Computed properties of Ag4Au4Sn (Imm2)

Ag4Au4Sn was built from Au8Sn (Immm) by replacing 50% of the Au by Ag in an ordered pattern.

How was it computed?
We optimised the atoms and lattice with plane-wave r2SCAN in our DFT code, keeping the symmetry. For comparison we relaxed it with the hybrid HSE06 (our DFT code) and PBEsol (our DFT code).

Computing times, on virtual CPUs of a shared AMD EPYC server
Method | k-points | One run
r2SCAN (our DFT code) | 8×8×8 | 3.4 min on 1 CPU
PBEsol (our DFT code) | 8×8×8 | 2.3 min on 1 CPU
SCAN (VASP) | 8×8×8 | not given
MS-B86bl (VASP) | 8×8×8 | not given
HSE06 (our DFT code) | 8×8×8 | 2.3 min on 16 CPUs
HSE12s (our DFT code) | 8×8×8 | 2 min on 16 CPUs
One run is the wall time to compute the 9-atom cell from scratch, at fixed geometry with those k-points, plus any analysis of its bands, orbitals and charges, which differs between methods.

r2SCAN: This metal's shear constants change too much with the k-mesh or smearing to give. HSE06 tends to make a metal's bands too wide and its moments too large, so a GGA is often nearer to measurement. The density of states is a broadened average over interpolated bands, and can be 20% or more from the value at the Fermi level itself.

Where are the atoms?
data_Ag4Au4Sn
_symmetry_space_group_name_H-M 'Imm2'
_symmetry_Int_Tables_number 44
_cell_length_a 4.11
_cell_length_b 8.847
_cell_length_c 8.924
_cell_angle_alpha 90
_cell_angle_beta 90
_cell_angle_gamma 90
loop_
_atom_site_label
_atom_site_fract_x
_atom_site_fract_y
_atom_site_fract_z
Sn1 0 0 0.0037
Ag1 0 0 0.6672
Ag2 0 0 0.3393
Au1 0 0.3365 0.9999
Au2 0 0.3318 0.6669
Ag3 0 0.33 0.3282

What is known of its stability?
At 0 K, PBEsol finds no imaginary vibration at the zone centre. Its r2SCAN energy of mixing from Au8Sn and Ag8Sn in the I4/mmm structure is −57 meV/atom.

What does the calculation predict?
Formation energy (eV/atom): r2SCAN gives −0.045, HSE06 gives −0.055, PBEsol gives −0.064
Volume per atom (Å³): r2SCAN gives 18.03, HSE06 gives 18.18, PBEsol gives 17.42
Bulk modulus (GPa): r2SCAN gives 114, PBEsol gives 131
Density of states within 0.4 eV of E_F (states/eV per atom): r2SCAN gives 0.27, HSE06 gives 0.23, PBEsol gives 0.29

It has no band gap in r2SCAN. It has none in HSE06 or HSE12s either. Local-orbital vdW-DF2 in the program SIESTA disagrees on the volume per atom, giving 21.38 Å³.